Crystal record: LuTi2Al2Ga2 (Imm2)

LuTi2Al2Ga2 was modelled from LuTi2Ga4 (I4/mmm) by replacing 50% of the Ga by Al in an ordered pattern.

Our DFT code relaxed the cell in r2SCAN, with our DFT code's soft PAW datasets, plane waves to 500 eV, Gaussian smearing of 0.1 eV. A copy was also relaxed with the hybrid HSE06 (our DFT code), PBEsol (our DFT code) and the machine-learned potential PET-OMAD-S.

Computing times, on virtual CPUs of a shared AMD EPYC server
Method | k-points | One run
r2SCAN (our DFT code) | 9×9×9 | 2 min on 1 CPU
PBEsol (our DFT code) | 9×9×9 | 79 s on 1 CPU
OFR2 (VASP) | 9×9×9 | not given
r2SCAN+SOC (our DFT code) | 9×9×9 | 2 min on 2 CPUs
HSE06 (our DFT code) | 7×7×7 | 72 s on 6 CPUs
PET-OMAD-S | n/a | under 1 s on 1 CPU
One run is the wall time to compute the 7-atom cell from scratch, at fixed geometry with those k-points, plus any analysis of its bands, orbitals and charges, which differs between methods.

HSE06 tends to make a metal's bands too wide and its moments too large, so a GGA is often nearer to measurement. The density of states is a broadened average over interpolated bands, and can be 20% or more from the value at the Fermi level itself.

Property | r2SCAN | HSE06 | PBEsol | PET-OMAD-S
Formation energy (eV/atom) | −0.525 | −0.518 | −0.495 | −0.478
Volume per atom (Å³) | 17.44 | 17.57 | 17.12 | 17.07
Bulk modulus (GPa) | n/a | n/a | 105 | 91
Density of states within 0.4 eV of E_F (states/eV per atom) | 0.77 | 0.58 | 0.84 | n/a
Shear modulus (GPa) | n/a | n/a | 69 | 52
Debye temperature from elasticity (K) | n/a | n/a | 418 | 366

It has no band gap in r2SCAN, and the states at the Fermi level are mainly Ti d. It has none in HSE06 either.

At 0 K, r2SCAN finds no imaginary vibration at the zone centre.

{"space_group": "Imm2 (No. 44)", "abc_angstrom": [5.4, 6.734, 6.713], "angles": [90, 90, 90], "sites": [["Ti", "4c", 0.2504, 0, 0.5004], ["Ga", "4d", 0, 0.3026, 0.3033], ["Al", "4d", 0, 0.304, 0.6954], ["Lu", "2a", 0, 0, 0.0017]]}